Relaxed structures: V2O5

In V2O5, one O atom in 20 (site 5 of 5) was replaced by Ge or Br. All runs used one cell of 28 atoms, in which the atoms and the lattice relaxed.

Ge substituting for O (site 5 of 5) in V2O5 (P21/m), 1 in 20, spin-polarized, relaxed in r2SCAN+D3(BJ):
28
Lattice="0 -7.281 0 6.2788 -3.6405 0.0598 0.0593 3.6405 7.0236" pbc="T T T"
O 0.316 -4.551 1.314
V 4.568 -4.551 1.477
O 0.194 -0.91 1.46
V 4.626 -8.191 1.632
O 4.657 -6.285 2.119
O 4.657 -2.816 2.119
O 2.786 -0.91 2.225
O 2.748 -4.551 2.283
V 1.175 -4.551 2.755
V 1.239 -0.91 2.783
O 0.864 -2.68 3.251
O 0.864 0.86 3.251
O 5.396 -8.191 3.543
V 5.028 -6.422 4.037
V 5.028 -2.68 4.037
O 3.481 -6.42 4.627
O 3.481 -2.681 4.627
O 1.602 -4.551 4.852
O 1.434 -0.91 5.003
V 1.757 -2.832 5.462
V 1.757 1.011 5.462
Ge 5.801 -4.551 5.587
O 6.091 -6.365 5.704
O 6.091 -2.736 5.704
O 4.59 -4.551 6.975
O 2.162 -2.879 6.973
O 4.296 -0.91 6.98
O 2.162 1.059 6.973

Ge substituting for O (site 5 of 5) in V2O5 (P21/m), 1 in 20, spin-polarized, relaxed in rVV10:
28
Lattice="0 -7.3483 0 6.3884 -3.6741 0.0353 0.0317 3.6741 7.1551" pbc="T T T"
O 0.255 -4.593 1.374
V 4.661 -4.593 1.479
O 0.168 -0.919 1.517
V 4.699 -8.267 1.673
O 4.728 -6.357 2.166
O 4.728 -2.829 2.166
O 2.825 -0.919 2.235
O 2.782 -4.593 2.272
V 1.212 -4.593 2.806
V 1.277 -0.919 2.846
O 0.868 -2.72 3.302
O 0.868 0.883 3.302
O 5.466 -8.267 3.666
V 5.112 -6.492 4.089
V 5.112 -2.693 4.089
O 3.559 -6.454 4.713
O 3.559 -2.732 4.713
O 1.628 -4.593 4.937
O 1.531 -0.919 4.963
V 1.777 -2.819 5.527
V 1.777 0.982 5.527
Ge 5.708 -4.593 5.708
O 6.198 -6.402 5.786
O 6.198 -2.783 5.786
O 4.519 -4.593 7.124
O 2.173 -2.82 7.063
O 4.384 -0.919 7.082
O 2.173 0.983 7.063

Br substituting for O (site 5 of 5) in V2O5 (P21/m), 1 in 20, spin-polarized, relaxed in r2SCAN+D3(BJ):
28
Lattice="0 -7.4879 0 6.3898 -3.7439 -0.1129 -0.1378 3.7439 7.4019" pbc="T T T"
O 4.327 -8.424 0.153
O 4.446 -4.68 0.163
V 4.768 -8.424 1.645
O 0.193 -4.68 1.573
V 4.675 -4.68 1.697
O 0.112 -0.936 1.887
O 4.713 -6.54 2.321
O 2.801 -4.68 2.274
O 4.713 -2.82 2.321
O 2.846 -0.936 2.353
V 1.307 -4.68 2.954
V 1.369 -0.936 3.062
O 1.112 -2.823 3.366
O 1.112 0.951 3.366
O 5.6 -8.424 3.677
V 4.931 -6.871 4.254
V 4.931 -2.489 4.254
Br 4.616 -4.68 4.825
O 1.733 -4.68 4.918
O 3.455 -2.256 4.856
O 3.455 0.384 4.856
O 1.249 -0.936 4.99
V 1.457 -2.836 5.523
V 1.457 0.964 5.523
O 6.11 -6.859 5.613
O 6.11 -2.501 5.613
O 1.964 -2.831 7.007
O 1.964 0.959 7.007

Br substituting for O (site 5 of 5) in V2O5 (P21/m), 1 in 20, spin-polarized, relaxed in rVV10:
28
Lattice="0 -7.5709 0 6.4692 -3.7855 -0.1254 -0.1537 3.7855 7.4211" pbc="T T T"
O 4.351 -8.517 0.102
O 4.491 -4.732 0.099
O 0.187 -4.732 1.541
V 4.81 -8.517 1.614
V 4.726 -4.732 1.657
O 0.111 -0.946 1.855
O 2.832 -4.732 2.243
O 4.767 -6.611 2.304
O 4.767 -2.853 2.304
O 2.879 -0.946 2.336
V 1.319 -4.732 2.932
V 1.378 -0.946 3.047
O 1.128 -2.857 3.366
O 1.128 0.964 3.366
O 5.66 -8.517 3.668
V 4.988 -6.953 4.276
V 4.988 -2.511 4.276
Br 4.652 -4.732 4.83
O 3.489 -2.283 4.892
O 3.489 0.391 4.892
O 1.76 -4.732 4.958
O 1.254 -0.946 5.018
O 6.176 -6.934 5.638
V 1.481 -2.863 5.566
O 6.176 -2.53 5.638
V 1.481 0.97 5.566
O 1.975 -2.852 7.078
O 1.975 0.959 7.078
